Mn2Fe2Pt4Ni5 (Cm)

Mn2Fe2Pt4Ni5 was built from Fe4Pt4Ni5 (I4/m) by replacing 50% of the Fe by Mn in an ordered pattern.

How was it computed?
We optimised the atoms and lattice with plane-wave r2SCAN, keeping the symmetry. For comparison we relaxed it with PBEsol and the machine-learned potential PET-OMat-S.

Computing times, on virtual CPUs of a shared AMD EPYC server
Method | k-points | One run
r2SCAN | 10×10×10 | 6.5 min on 12 CPUs
PBEsol | 10×10×10 | 7.8 min on 8 CPUs
PET-OMat-S | n/a | under 1 s on 1 CPU
One run is the wall time to compute the 13-atom cell from scratch, at fixed geometry with those k-points, plus any analysis of its bands, orbitals and charges, which differs between methods.

r2SCAN tends to overstate a metal's moments. The formation energy's elemental references include antiferromagnetic fcc Mn. Bulk Mn2Fe2Pt4Ni5 was computed with parallel spins. At its relaxed geometry under PBEsol, one antiparallel start ends within 15 meV per magnetic atom, so the true order is left open.

Where are the atoms?
The crystal is monoclinic (Cm). Its primitive cell in extended XYZ format, in Å:
13
Lattice="0 0 -3.7303 4.7512 -4.7432 -1.8652 -4.7495 -4.7415 1.8652" pbc="T T T"
Fe -2.655 -3.423 -1.865
Fe -1.339 -7.414 0
Mn 2.674 -6.083 -1.865
Mn 1.324 -2.09 -3.73
Ni 0.013 -9.431 -3.73
Ni -0.378 -1.721 -1.865
Ni 0.389 -7.757 -1.865
Ni 3.029 -4.325 -3.73
Ni -3.015 -5.09 0
Pt 1.183 -3.905 -1.865
Pt -1.196 -5.615 -1.865
Pt 0.846 -5.956 -3.73
Pt -0.864 -3.581 0

What does the calculation predict?
Property | Method and value
Formation energy (eV/atom) | r2SCAN gives −0.277, PBEsol gives −0.126, PET-OMat-S gives −0.173
Spin moment per atom (μB) | r2SCAN gives 1.47, PBEsol gives 1.29
Volume per atom (Å³) | r2SCAN gives 12.93, PBEsol gives 12.49, PET-OMat-S gives 13.02
Bulk modulus (GPa) | PET-OMat-S gives 173

It has no band gap in r2SCAN.

What is known of its stability?
At 0 K, PET-OMat-S finds no imaginary vibration in a supercell of 26 atoms.